Relaxed structures: Pt5Ag

Biaxial strain was applied to Pt5Ag in the (100) plane. Positive strain is tensile. Indices refer to the conventional cell of the ordered crystal (P4/mmm). On the cubic axes of the simpler crystal in which Ag and Pt aren't told apart, (100) is of the type {110}. The atoms and the rest of the lattice relaxed, so that the only stress is the imposed one.

Pt5Ag (P4/mmm), relaxed in LDA (our DFT code):
{"group": "P4/mmm", "cell": {"a": 2.747, "c": 11.875}, "sites": [["Ag", "1d", 0.5, 0.5, 0.5], ["Pt", "1a", 0, 0, 0], ["Pt", "2g", 0, 0, 0.3274], ["Pt", "2h", 0.5, 0.5, 0.1637]]}

Pt5Ag (P4/mmm), -0.8% biaxial strain in the (100) plane, relaxed in r2SCAN (our DFT code):
{"group": "Pmmm", "cell": {"a": 2.758, "b": 2.806, "c": 11.992}, "sites": [["Ag", "1h", 0.5, 0.5, 0.5], ["Pt", "1a", 0, 0, 0], ["Pt", "2q", 0, 0, 0.3258], ["Pt", "2t", 0.5, 0.5, 0.1626]]}

Pt5Ag (P4/mmm), -0.8% biaxial strain in the (100) plane, relaxed in PBEsol (VASP):
{"group": "Pmmm", "cell": {"a": 2.743, "b": 2.79, "c": 11.871}, "sites": [["Ag", "1h", 0.5, 0.5, 0.5], ["Pt", "1a", 0, 0, 0], ["Pt", "2q", 0, 0, 0.3269], ["Pt", "2t", 0.5, 0.5, 0.1634]]}

Pt5Ag (P4/mmm), -0.8% biaxial strain in the (100) plane, relaxed in LDA (our DFT code):
{"group": "Pmmm", "cell": {"a": 2.725, "b": 2.773, "c": 11.78}, "sites": [["Ag", "1h", 0.5, 0.5, 0.5], ["Pt", "1a", 0, 0, 0], ["Pt", "2q", 0, 0, 0.3277], ["Pt", "2t", 0.5, 0.5, 0.1638]]}

Pt5Ag (P4/mmm), -0.8% biaxial strain in the (100) plane, relaxed in HSE06 (our DFT code):
{"group": "Pmmm", "cell": {"a": 2.763, "b": 2.811, "c": 11.88}, "sites": [["Ag", "1h", 0.5, 0.5, 0.5], ["Pt", "1a", 0, 0, 0], ["Pt", "2q", 0, 0, 0.324], ["Pt", "2t", 0.5, 0.5, 0.1608]]}

Pt5Ag (P4/mmm), +0.8% biaxial strain in the (100) plane, relaxed in r2SCAN (our DFT code):
{"group": "Pmmm", "cell": {"a": 2.759, "b": 2.803, "c": 12.186}, "sites": [["Ag", "1h", 0.5, 0.5, 0.5], ["Pt", "1a", 0, 0, 0], ["Pt", "2q", 0, 0, 0.3248], ["Pt", "2t", 0.5, 0.5, 0.1623]]}

Pt5Ag (P4/mmm), +0.8% biaxial strain in the (100) plane, relaxed in PBEsol (VASP):
{"group": "Pmmm", "cell": {"a": 2.744, "b": 2.787, "c": 12.062}, "sites": [["Ag", "1h", 0.5, 0.5, 0.5], ["Pt", "1a", 0, 0, 0], ["Pt", "2q", 0, 0, 0.326], ["Pt", "2t", 0.5, 0.5, 0.1631]]}

Pt5Ag (P4/mmm), +0.8% biaxial strain in the (100) plane, relaxed in LDA (our DFT code):
{"group": "Pmmm", "cell": {"a": 2.726, "b": 2.769, "c": 11.97}, "sites": [["Ag", "1h", 0.5, 0.5, 0.5], ["Pt", "1a", 0, 0, 0], ["Pt", "2q", 0, 0, 0.3269], ["Pt", "2t", 0.5, 0.5, 0.1635]]}

Pt5Ag (P4/mmm), +0.8% biaxial strain in the (100) plane, relaxed in HSE06 (our DFT code):
{"group": "Pmmm", "cell": {"a": 2.761, "b": 2.808, "c": 12.071}, "sites": [["Ag", "1h", 0.5, 0.5, 0.5], ["Pt", "1a", 0, 0, 0], ["Pt", "2q", 0, 0, 0.3233], ["Pt", "2t", 0.5, 0.5, 0.1605]]}

Pt5Ag (P4/mmm), +1.6% biaxial strain in the (100) plane, relaxed in r2SCAN (our DFT code):
{"group": "Pmmm", "cell": {"a": 2.741, "b": 2.825, "c": 12.282}, "sites": [["Ag", "1h", 0.5, 0.5, 0.5], ["Pt", "1a", 0, 0, 0], ["Pt", "2q", 0, 0, 0.3241], ["Pt", "2t", 0.5, 0.5, 0.1619]]}

Pt5Ag (P4/mmm), +1.6% biaxial strain in the (100) plane, relaxed in PBEsol (VASP):
{"group": "Pmmm", "cell": {"a": 2.726, "b": 2.809, "c": 12.158}, "sites": [["Ag", "1h", 0.5, 0.5, 0.5], ["Pt", "1a", 0, 0, 0], ["Pt", "2q", 0, 0, 0.3253], ["Pt", "2t", 0.5, 0.5, 0.1628]]}

Pt5Ag (P4/mmm), +1.6% biaxial strain in the (100) plane, relaxed in LDA (our DFT code):
{"group": "Pmmm", "cell": {"a": 2.708, "b": 2.791, "c": 12.065}, "sites": [["Ag", "1h", 0.5, 0.5, 0.5], ["Pt", "1a", 0, 0, 0], ["Pt", "2q", 0, 0, 0.3263], ["Pt", "2t", 0.5, 0.5, 0.1633]]}

Pt5Ag (P4/mmm), +1.6% biaxial strain in the (100) plane, relaxed in HSE06 (our DFT code):
{"group": "Pmmm", "cell": {"a": 2.74, "b": 2.83, "c": 12.167}, "sites": [["Ag", "1h", 0.5, 0.5, 0.5], ["Pt", "1a", 0, 0, 0], ["Pt", "2q", 0, 0, 0.3228], ["Pt", "2t", 0.5, 0.5, 0.1606]]}

Pt5Ag (P4/mmm), +1.6% biaxial strain in the (100) plane, other dimensions held, relaxed in r2SCAN (our DFT code):
{"group": "Pmmm", "cell": {"a": 2.781, "b": 2.825, "c": 12.282}, "sites": [["Ag", "1h", 0.5, 0.5, 0.5], ["Pt", "1a", 0, 0, 0], ["Pt", "2q", 0, 0, 0.3234], ["Pt", "2t", 0.5, 0.5, 0.1615]]}

Pt5Ag (P4/mmm), +1.6% biaxial strain in the (100) plane, other dimensions held, relaxed in PBEsol (VASP):
{"group": "Pmmm", "cell": {"a": 2.765, "b": 2.809, "c": 12.158}, "sites": [["Ag", "1h", 0.5, 0.5, 0.5], ["Pt", "1a", 0, 0, 0], ["Pt", "2q", 0, 0, 0.3247], ["Pt", "2t", 0.5, 0.5, 0.1624]]}

Pt5Ag (P4/mmm), +1.6% biaxial strain in the (100) plane, other dimensions held, relaxed in LDA (our DFT code):
{"group": "Pmmm", "cell": {"a": 2.747, "b": 2.791, "c": 12.065}, "sites": [["Ag", "1h", 0.5, 0.5, 0.5], ["Pt", "1a", 0, 0, 0], ["Pt", "2q", 0, 0, 0.3256], ["Pt", "2t", 0.5, 0.5, 0.1629]]}

Pt5Ag (P4/mmm), +1.6% biaxial strain in the (100) plane, other dimensions held, relaxed in HSE06 (our DFT code):
{"group": "Pmmm", "cell": {"a": 2.785, "b": 2.83, "c": 12.167}, "sites": [["Ag", "1h", 0.5, 0.5, 0.5], ["Pt", "1a", 0, 0, 0], ["Pt", "2q", 0, 0, 0.3214], ["Pt", "2t", 0.5, 0.5, 0.1595]]}
